Trigonal SbCrO3 from first principles

SbCrO3 was modelled from BiFeO3 (R3c) by replacing Fe by Cr, then replacing Bi by Sb.

Method
The geometry is from PBEsol (our DFT code, 420 eV cutoff) under symmetry constraints. Single-point runs followed with G0W0@HSE06 (VASP) and AM05+U (VASP; U = 4.2 eV on Ti d, U = 3.5 eV on Cr d).

Computing times, on virtual CPUs of a shared AMD EPYC server
Method | k-points | One run
PBEsol (our DFT code) | 7×7×7 | 86 s on 1 CPU
AM05+U (VASP) | 7×7×7 | not given
r2SCAN (our DFT code) | 7×7×7 | 66 s on 1 CPU
HSE12 (VASP) | 4×4×4 | not given
HSE06 (our DFT code) | 7×7×7 | 69 s on 12 CPUs
HSE06 (VASP) | 6×6×6 | not given
G0W0@HSE06 (VASP) | 3×3×3 | not given
evGW@r2SCAN (VASP) | 3×3×3 | not given
G0W0+BSE (VASP) | 5×5×5 | not given
PBEsol+DMFT (w2dynamics) | 8×8×8 | not given
One run is the wall time to compute the 10-atom cell from scratch, at fixed geometry with those k-points, plus any analysis of its bands, orbitals and charges, which differs between methods. HSE06 (VASP) takes its exact exchange from every second k-point along each axis. The time of a method with +BSE in its name includes its semilocal bands and screening, but not the run whose gap it borrows. DMFT's k-points and times are for primitive cells, which can have fewer atoms, and one run covers its bands and all the iterations of its loop.

The G0W0@HSE06 k-mesh misses a band edge, which was reached by a step of 0.13 eV along the PBEsol bands. Spin-orbit coupling is left out of the properties listed below, though the crystal holds Sb. Bulk SbCrO3 was computed with one antiparallel order, which can lower its symmetry. At its relaxed geometry under PBEsol, the parallel order ends about 30 meV per magnetic atom higher, and no other order was tried.

Structure
data_SbCrO3
_symmetry_space_group_name_H-M 'R3c'
_symmetry_Int_Tables_number 161
_cell_length_a 5.472
_cell_length_b 5.472
_cell_length_c 13.583
_cell_angle_alpha 90
_cell_angle_beta 90
_cell_angle_gamma 120
loop_
_atom_site_label
_atom_site_fract_x
_atom_site_fract_y
_atom_site_fract_z
O1 0.3116 0.2079 0.1179
Cr1 0 0 0.2155
Sb1 0 0 0.0067

Properties
Property | Method and value
Band gap (eV) | PBEsol gives 1.42, G0W0@HSE06 gives 4.53, AM05+U gives 2.35
Formation energy (eV/atom) | PBEsol gives −1.558
Volume per atom (Å³) | PBEsol gives 11.74
Bulk modulus (GPa) | PBEsol gives 99

In PBEsol the gap is nearly direct; the valence edge is mainly Cr d and O p; the conduction edge is mainly Sb p and Cr d. evGW@r2SCAN tends to overestimate gaps. The self-consistent evGW@r2SCAN in the program VASP gives a band gap of 4.46 eV. The machine-learned potential PET-OMat-S disagrees on the volume per atom, giving 12.85 Å³. Dynamical mean-field theory (PBEsol+DMFT in w2dynamics; U = 5.7 eV and J = 0.7 eV on Cr d; a static U of 8 eV on O p and 2 eV on Sb p) describes the paramagnet at 600 K. Such results depend on U and J, and a gap is typically 0.6 eV off. The paramagnet is an insulator, whose states are 78% Cr d just below the gap and 82% just above. It has a gap of about 2.3 eV and unscreened d moments of up to 2.9 μB. Excitons were added by the Bethe-Salpeter equation (G0W0+BSE, in VASP), on r2SCAN bands moved rigidly to the gap of G0W0@HSE06. In tests, such excitons' binding energies lay 10 to 90% above those of published calculations. The ions are held still. In a polar crystal their screening weakens the real binding, at times severalfold if it is well under 1 eV. In a magnet the binding energy is rough, and excitons that flip a spin are left out. In G0W0+BSE, the lowest direct exciton's binding energy is 2.06 eV. The binding energy counts from the smallest direct gap, and that exciton is dark or weak.

Stability
At 0 K, PBEsol finds no imaginary vibration at the zone centre. r2SCAN in our DFT code and the hybrid HSE06 in our DFT code relax the crystal into a higher symmetry, or very nearly so.